Relaxed structures: MoReS4

In a sheet of MoReS4, every Mo atom was replaced by Ti, Zr or W. Each began in the structure of MoReS4, and the atoms and the in-plane lattice relaxed within its symmetry.

A sheet of TiReS4, relaxed in r2SCAN (VASP) (doubtful):
6
Lattice="5.6438 0 0 0 3.199 0 0 0 16.2641" pbc="T T F"
S 0.444 0 6.636
S 3.323 1.6 6.599
Ti 2.414 0 8.132
Re 5.159 1.6 8.132
S 0.444 0 9.629
S 3.323 1.6 9.665

A sheet of ZrReS4, relaxed in r2SCAN (VASP) (doubtful):
6
Lattice="5.8415 0 0 0 3.3183 0 0 0 16.3432" pbc="T T F"
S 3.524 1.659 6.579
S 0.378 0 6.669
Zr 2.501 0 8.172
Re 5.333 1.659 8.172
S 0.378 0 9.674
S 3.524 1.659 9.764

A sheet of ZrReS4, relaxed in PBEsol (VASP):
6
Lattice="5.7599 0 0 0 3.2784 0 0 0 16.3432" pbc="T T F"
S 3.476 1.639 6.573
S 0.372 0 6.663
Zr 2.464 0 8.172
Re 5.259 1.639 8.172
S 0.372 0 9.68
S 3.476 1.639 9.771

A sheet of ZrReS4, held on the lattice of MoReS4, relaxed in r2SCAN (VASP) (doubtful):
6
Lattice="5.5696 0 0 0 3.1683 0 0 0 16.2796" pbc="T T F"
S 3.343 1.584 6.484
S 0.374 0 6.587
Zr 2.386 0 8.14
Re 5.09 1.584 8.14
S 0.374 0 9.693
S 3.343 1.584 9.796

A sheet of ZrReS4, held on the lattice of MoReS4, relaxed in PBEsol (VASP):
6
Lattice="5.4619 0 0 0 3.086 0 0 0 16.2796" pbc="T T F"
S 3.277 1.543 6.456
S 0.372 0 6.561
Zr 2.328 0 8.14
Re 4.996 1.543 8.14
S 0.372 0 9.719
S 3.277 1.543 9.824
